Relaxed structures: MgTiCuIn

Films of MgTiCuIn with (110) faces were cut to different thicknesses. Each has the bulk's composition, and bare surfaces. The in-plane lattice was held at the bulk's, and all atoms relaxed.

MgTiCuIn (P4mm), relaxed in PBEsol:
{"group": "P4mm", "cell": {"a": 3.021, "c": 7.547}, "sites": [["Cu", "1b", 0.5, 0.5, 0.7822], ["In", "1b", 0.5, 0.5, 0.3071], ["Mg", "1a", 0, 0, 0.0018], ["Ti", "1a", 0, 0, 0.5823]]}

MgTiCuIn (P4mm), relaxed in r2SCAN+rVV10:
{"group": "P4mm", "cell": {"a": 3.033, "c": 7.542}, "sites": [["Cu", "1b", 0.5, 0.5, 0.7837], ["In", "1b", 0.5, 0.5, 0.3061], ["Mg", "1a", 0, 0, 0.0017], ["Ti", "1a", 0, 0, 0.5818]]}

The (110) surface of MgTiCuIn (P4mm), 4.3 Å film, relaxed in r2SCAN:
8
Lattice="7.5701 0 0 0 4.305 0 0 0 15.1304" pbc="T T F"
In 5.317 0 6.306
Mg 7.424 2.153 6.28
Ti 3.337 2.153 6.668
Cu 1.534 0 6.837
Cu 1.534 2.153 8.293
Ti 3.337 0 8.462
In 5.317 2.153 8.824
Mg 7.424 0 8.851

The (110) surface of MgTiCuIn (P4mm), 4.3 Å film, relaxed in PBEsol:
8
Lattice="7.5479 0 0 0 4.2725 0 0 0 15.1304" pbc="T T F"
In 5.295 0 6.328
Mg 7.422 2.136 6.26
Ti 3.316 2.136 6.674
Cu 1.528 0 6.828
Cu 1.528 2.136 8.302
Ti 3.316 0 8.456
In 5.295 2.136 8.803
Mg 7.422 0 8.871

The (110) surface of MgTiCuIn (P4mm), 4.3 Å film, relaxed in r2SCAN+rVV10:
8
Lattice="7.5425 0 0 0 4.2888 0 0 0 15.1304" pbc="T T F"
In 5.302 0 6.319
Mg 7.403 2.144 6.264
Ti 3.319 2.144 6.664
Cu 1.524 0 6.836
Cu 1.524 2.144 8.294
Ti 3.319 0 8.467
In 5.302 2.144 8.812
Mg 7.403 0 8.866

The (110) surface of MgTiCuIn (P4mm), 6.4 Å film, relaxed in r2SCAN:
12
Lattice="7.5701 0 0 0 4.305 0 0 0 17.2607" pbc="T T F"
In 5.236 0 6.263
Mg 7.524 2.153 6.263
Cu 1.64 0 6.745
Ti 3.162 2.153 6.776
Ti 3.376 0 8.63
Mg 7.439 0 8.63
Cu 1.468 2.153 8.63
In 5.43 2.153 8.63
Cu 1.64 0 10.516
Ti 3.162 2.153 10.485
In 5.236 0 10.998
Mg 7.524 2.153 10.998

The (110) surface of MgTiCuIn (P4mm), 6.4 Å film, relaxed in PBEsol:
12
Lattice="7.5479 0 0 0 4.2725 0 0 0 17.2607" pbc="T T F"
In 5.203 0 6.279
Mg 7.519 2.136 6.252
Cu 1.645 0 6.75
Ti 3.153 2.136 6.793
Ti 3.358 0 8.63
Mg 7.414 0 8.63
Cu 1.46 2.136 8.63
In 5.411 2.136 8.63
Cu 1.645 0 10.511
Ti 3.153 2.136 10.467
In 5.203 0 10.982
Mg 7.519 2.136 11.009

The (110) surface of MgTiCuIn (P4mm), 6.4 Å film, relaxed in r2SCAN+rVV10:
12
Lattice="7.5425 0 0 0 4.2888 0 0 0 17.2607" pbc="T T F"
In 5.218 0 6.271
Mg 7.496 2.144 6.254
Cu 1.634 0 6.75
Ti 3.15 2.144 6.772
Ti 3.366 0 8.63
Mg 7.41 0 8.63
Cu 1.462 2.144 8.63
In 5.412 2.144 8.63
Cu 1.634 0 10.511
Ti 3.15 2.144 10.489
In 5.218 0 10.99
Mg 7.496 2.144 11.007

The (110) surface of MgTiCuIn (P4mm), 8.5 Å film, relaxed in r2SCAN:
16
Lattice="7.5701 0 0 0 4.305 0 0 0 19.3911" pbc="T T F"
Mg 7.558 2.153 6.248
In 5.171 0 6.262
Cu 1.688 0 6.687
Ti 3.158 2.153 6.712
In 5.364 2.153 8.536
Mg 7.497 0 8.583
Cu 1.548 2.153 8.646
Ti 3.242 0 8.696
Cu 1.548 0 10.745
Ti 3.242 2.153 10.695
Mg 7.497 2.153 10.808
In 5.364 0 10.855
Ti 3.158 0 12.679
Cu 1.688 2.153 12.704
Mg 7.558 0 13.143
In 5.171 2.153 13.129

The (110) surface of MgTiCuIn (P4mm), 8.5 Å film, relaxed in PBEsol:
16
Lattice="7.5479 0 0 0 4.2725 0 0 0 19.3911" pbc="T T F"
Mg 0.005 2.136 6.243
In 5.139 0 6.286
Cu 1.694 0 6.695
Ti 3.143 2.136 6.747
In 5.346 2.136 8.542
Mg 7.469 0 8.576
Ti 3.232 0 8.707
Cu 1.547 2.136 8.669
Cu 1.547 0 10.722
Ti 3.232 2.136 10.684
In 5.346 0 10.85
Mg 7.469 2.136 10.815
Ti 3.143 0 12.644
Cu 1.694 2.136 12.696
Mg 0.005 0 13.148
In 5.139 2.136 13.105

The (110) surface of MgTiCuIn (P4mm), 8.5 Å film, relaxed in r2SCAN+rVV10:
16
Lattice="7.5425 0 0 0 4.2888 0 0 0 19.3911" pbc="T T F"
Mg 7.528 2.144 6.239
In 5.153 0 6.276
Cu 1.681 0 6.694
Ti 3.148 2.144 6.714
In 5.347 2.144 8.541
Mg 7.468 0 8.584
Cu 1.539 2.144 8.646
Ti 3.232 0 8.7
Cu 1.539 0 10.745
Ti 3.232 2.144 10.691
In 5.347 0 10.85
Mg 7.468 2.144 10.807
Ti 3.148 0 12.677
Cu 1.681 2.144 12.697
In 5.153 2.144 13.116
Mg 7.528 0 13.152

The (110) surface of MgTiCuIn (P4mm), 10.7 Å film, relaxed in r2SCAN:
20
Lattice="7.5701 0 0 0 4.305 0 0 0 21.5214" pbc="T T F"
Mg 7.552 2.153 6.25
In 5.182 0 6.255
Cu 1.675 0 6.692
Ti 3.153 2.153 6.674
Mg 7.509 0 8.588
Cu 1.581 2.153 8.617
In 5.331 2.153 8.553
Ti 3.236 0 8.686
Cu 1.607 0 10.761
In 5.302 0 10.761
Ti 3.177 2.153 10.761
Mg 7.541 2.153 10.761
Ti 3.236 0 12.836
Mg 7.509 0 12.933
Cu 1.581 2.153 12.905
In 5.331 2.153 12.969
Cu 1.675 0 14.829
Ti 3.153 2.153 14.848
In 5.182 0 15.266
Mg 7.552 2.153 15.272

The (110) surface of MgTiCuIn (P4mm), 10.7 Å film, relaxed in PBEsol:
20
Lattice="7.5479 0 0 0 4.2725 0 0 0 21.5214" pbc="T T F"
In 5.154 0 6.296
Mg 0.001 2.136 6.258
Cu 1.68 0 6.709
Ti 3.137 2.136 6.719
Mg 7.486 0 8.595
In 5.311 2.136 8.57
Ti 3.223 0 8.706
Cu 1.583 2.136 8.651
Cu 1.604 0 10.761
In 5.282 0 10.761
Ti 3.166 2.136 10.761
Mg 7.505 2.136 10.761
Ti 3.223 0 12.816
Mg 7.486 0 12.927
Cu 1.583 2.136 12.871
In 5.311 2.136 12.951
Cu 1.68 0 14.812
Ti 3.137 2.136 14.802
In 5.154 0 15.225
Mg 0.001 2.136 15.264

The (110) surface of MgTiCuIn (P4mm), 10.7 Å film, relaxed in r2SCAN+rVV10:
20
Lattice="7.5425 0 0 0 4.2888 0 0 0 21.5214" pbc="T T F"
Mg 7.52 2.144 6.247
In 5.165 0 6.274
Cu 1.668 0 6.704
Ti 3.144 2.144 6.679
Mg 7.479 0 8.592
Cu 1.572 2.144 8.62
In 5.314 2.144 8.563
Ti 3.227 0 8.693
Cu 1.598 0 10.761
In 5.286 0 10.761
Ti 3.167 2.144 10.761
Mg 7.513 2.144 10.761
Ti 3.227 0 12.828
Mg 7.479 0 12.929
Cu 1.572 2.144 12.902
In 5.314 2.144 12.959
Cu 1.668 0 14.817
Ti 3.144 2.144 14.842
In 5.165 0 15.248
Mg 7.52 2.144 15.275
